Relaxed structures: ScCr2AlO6

One point defect at a time was put into ScCr2AlO6: Sc vacancy; Sc interstitial; Li interstitial. The perfect cell has 40 atoms. Its lattice was held, and the atoms relaxed.

ScCr2AlO6 (R3), spin-polarized, relaxed in r2SCAN:
{"group": "R3", "cell": {"a": 5.015, "c": 13.588}, "sites": [["Al", "3a", 0, 0, 0.5082], ["Cr", "3a", 0, 0, 0.2047], ["Cr", "3a", 0, 0, 0.7089], ["O", "9b", 0.009, 0.3202, 0.1123], ["O", "9b", 0.051, 0.6829, 0.2725], ["Sc", "3a", 0, 0, 0.9998]]}

A neutral Sc vacancy in ScCr2AlO6 (R3), 40-atom cell, spin-polarized, relaxed in r2SCAN:
{"group": "R3", "cell": {"a": 10.031, "c": 13.588}, "sites": [["Al", "3a", 0, 0, 0.505], ["Al", "9b", 0.0026, 0.5032, 0.5088], ["Cr", "3a", 0, 0, 0.1965], ["Cr", "3a", 0, 0, 0.708], ["Cr", "9b", 0.0203, 0.5107, 0.708], ["Cr", "9b", 0.1647, 0.3383, 0.5408], ["O", "9b", 0.0029, 0.8364, 0.1185], ["O", "9b", 0.0067, 0.8323, 0.4434], ["O", "9b", 0.0074, 0.1498, 0.6042], ["O", "9b", 0.0089, 0.3391, 0.4436], ["O", "9b", 0.0111, 0.6943, 0.9418], ["O", "9b", 0.0179, 0.2025, 0.9395], ["O", "9b", 0.1647, 0.6763, 0.4462], ["O", "9b", 0.1808, 0.4848, 0.9377], ["Sc", "9b", 0.007, 0.5032, 0.9989]]}

A neutral Sc vacancy in ScCr2AlO6 (R3), 40-atom cell, spin-polarized, relaxed in PBEsol:
{"group": "R3", "cell": {"a": 9.992, "c": 13.535}, "sites": [["Al", "3a", 0, 0, 0.5048], ["Al", "9b", 0.0023, 0.5027, 0.5086], ["Cr", "3a", 0, 0, 0.1958], ["Cr", "3a", 0, 0, 0.7078], ["Cr", "9b", 0.0189, 0.5096, 0.708], ["Cr", "9b", 0.1648, 0.3385, 0.5412], ["O", "9b", 0.0037, 0.8382, 0.1182], ["O", "9b", 0.0075, 0.8319, 0.4438], ["O", "9b", 0.0086, 0.1508, 0.6046], ["O", "9b", 0.0089, 0.3378, 0.4434], ["O", "9b", 0.0101, 0.6943, 0.9416], ["O", "9b", 0.0167, 0.2023, 0.939], ["O", "9b", 0.1658, 0.6771, 0.446], ["O", "9b", 0.1805, 0.0293, 0.2713], ["Sc", "9b", 0.0072, 0.5034, 0.9994]]}

A neutral Sc interstitial in ScCr2AlO6 (R3), 40-atom cell, spin-polarized, relaxed in r2SCAN:
{"group": "R3", "cell": {"a": 10.031, "c": 13.588}, "sites": [["Al", "3a", 0, 0, 0.5243], ["Al", "9b", 0.1653, 0.3342, 0.8316], ["Cr", "3a", 0, 0, 0.1738], ["Cr", "3a", 0, 0, 0.7107], ["Cr", "9b", 0.0018, 0.499, 0.6971], ["Cr", "9b", 0.1659, 0.8311, 0.5307], ["O", "9b", 0.0029, 0.6447, 0.5956], ["O", "9b", 0.0075, 0.8409, 0.4407], ["O", "9b", 0.0117, 0.3373, 0.4366], ["O", "9b", 0.0178, 0.1543, 0.6043], ["O", "9b", 0.018, 0.1939, 0.9281], ["O", "9b", 0.1618, 0.6723, 0.4406], ["O", "9b", 0.168, 0.1585, 0.096], ["O", "9b", 0.1686, 0.4862, 0.9248], ["Sc", "3a", 0, 0, 0.3432], ["Sc", "3a", 0, 0, 0.9867], ["Sc", "9b", 0.1706, 0.826, 0.329]]}

A neutral Sc interstitial in ScCr2AlO6 (R3), 40-atom cell, spin-polarized, relaxed in PBEsol:
{"group": "R3", "cell": {"a": 9.992, "c": 13.535}, "sites": [["Al", "3a", 0, 0, 0.5245], ["Al", "9b", 0.1654, 0.3348, 0.8315], ["Cr", "3a", 0, 0, 0.1734], ["Cr", "3a", 0, 0, 0.7106], ["Cr", "9b", 0.0005, 0.4981, 0.6967], ["Cr", "9b", 0.1656, 0.8308, 0.531], ["O", "9b", 0.0029, 0.6447, 0.5954], ["O", "9b", 0.0078, 0.8403, 0.4407], ["O", "9b", 0.0113, 0.3359, 0.4366], ["O", "9b", 0.0175, 0.1947, 0.9282], ["O", "9b", 0.0186, 0.1554, 0.605], ["O", "9b", 0.1627, 0.6728, 0.4408], ["O", "9b", 0.1665, 0.1589, 0.0956], ["O", "9b", 0.1689, 0.4883, 0.9239], ["Sc", "3a", 0, 0, 0.3435], ["Sc", "3a", 0, 0, 0.9861], ["Sc", "9b", 0.1707, 0.8258, 0.3298]]}

A neutral Li interstitial in ScCr2AlO6 (R3), 40-atom cell, spin-polarized, relaxed in r2SCAN:
{"group": "R3", "cell": {"a": 10.031, "c": 13.588}, "sites": [["Al", "3a", 0, 0, 0.0214], ["Al", "9b", 0.1662, 0.8325, 0.3417], ["Cr", "3a", 0, 0, 0.215], ["Cr", "3a", 0, 0, 0.6889], ["Cr", "9b", 0.0002, 0.5007, 0.2075], ["Cr", "9b", 0.1656, 0.3336, 0.0384], ["Li", "3a", 0, 0, 0.8538], ["O", "9b", 0.006, 0.6496, 0.1049], ["O", "9b", 0.0093, 0.3369, 0.9461], ["O", "9b", 0.011, 0.1507, 0.1098], ["O", "9b", 0.0117, 0.8447, 0.9454], ["O", "9b", 0.0193, 0.195, 0.4377], ["O", "9b", 0.1628, 0.6755, 0.9468], ["O", "9b", 0.1677, 0.1612, 0.6083], ["O", "9b", 0.1778, 0.023, 0.7726], ["Sc", "3a", 0, 0, 0.5032], ["Sc", "9b", 0.1658, 0.3343, 0.8333]]}

A neutral Li interstitial in ScCr2AlO6 (R3), 40-atom cell, spin-polarized, relaxed in PBEsol:
{"group": "R3", "cell": {"a": 9.992, "c": 13.535}, "sites": [["Al", "3a", 0, 0, 0.0222], ["Al", "9b", 0.1669, 0.8325, 0.3416], ["Cr", "3a", 0, 0, 0.2152], ["Cr", "3a", 0, 0, 0.6892], ["Cr", "9b", 0.0002, 0.4993, 0.7052], ["Cr", "9b", 0.1662, 0.8328, 0.5407], ["Li", "3a", 0, 0, 0.8547], ["O", "9b", 0.0065, 0.6497, 0.1047], ["O", "9b", 0.0089, 0.3355, 0.946], ["O", "9b", 0.0109, 0.8435, 0.9456], ["O", "9b", 0.0121, 0.1518, 0.1105], ["O", "9b", 0.0183, 0.195, 0.4375], ["O", "9b", 0.1632, 0.6759, 0.9469], ["O", "9b", 0.1648, 0.1595, 0.6077], ["O", "9b", 0.1762, 0.0225, 0.772], ["Sc", "3a", 0, 0, 0.5007], ["Sc", "9b", 0.1659, 0.3344, 0.8344]]}
